Computed properties of La2Ag2Ge3O10 (I4/mmm)

This crystal was built from La2Ag2Ti3O10 (I4/mmm) by replacing Ti by Ge.

We optimised the atoms and lattice with plane-wave LDA in Quantum ESPRESSO, keeping the symmetry. We then ran r2SCAN+rVV10 (VASP) on the result. For comparison we relaxed it with the machine-learned potential MACE-MPA-0+D3(BJ).

Computing times, on virtual CPUs of a shared server
Method | k-points | One run
LDA (Quantum ESPRESSO) | 5×5×5 | 3.1 min on 8 CPUs
r2SCAN+rVV10 (VASP) | 5×5×5 | not given
MACE-MPA-0+D3(BJ) | n/a | under 1 s on 1 CPU
One run is the wall time to compute the 17-atom cell from scratch, at fixed geometry with those k-points, plus any analysis of its bands, orbitals and charges, which differs between methods.

A machine-learned potential finds that this structure, once disturbed, distorts and gains at least 14 meV per atom.

Property | Method and value
Band gap (eV) | LDA gives 0.37, r2SCAN+rVV10 gives 0.87
Formation energy (eV/atom) | LDA gives −2.167, MACE-MPA-0+D3(BJ) gives −2.098
Volume per atom (Å³) | LDA gives 11.63, MACE-MPA-0+D3(BJ) gives 12.24
Harmonic-mean electron mass (m_e) | LDA gives 0.227

In LDA the gap is indirect; the valence edge is mainly O p and Ag d; the conduction edge is mainly Ge s and O s.

At 0 K, MACE-MPA-0+D3(BJ) finds it unstable against strain.

The crystal is tetragonal (I4/mmm). Its primitive cell in POSCAR format:
La2Ag2Ge3O10
1.0
0 -3.6302 0
-3.6302 0 0
1.8151 -1.8151 -15.0022
O Ge Ag La
10 3 2 2
Direct
0.7955 0.2045 0.4089
0.2045 0.7955 0.5911
0.3718 0.1281 0.2563
0.8718 0.6282 0.2563
0.6282 0.8718 0.7437
0.1281 0.3718 0.7437
0.9375 0.0625 0.1249
0 0.5 0
0.5 0 0
0.0625 0.9375 0.8751
0.8535 0.1465 0.293
0.1465 0.8535 0.707
0 0 0
0.2798 0.7202 0.4405
0.7202 0.2798 0.5595
0.4294 0.5706 0.1413
0.5706 0.4294 0.8587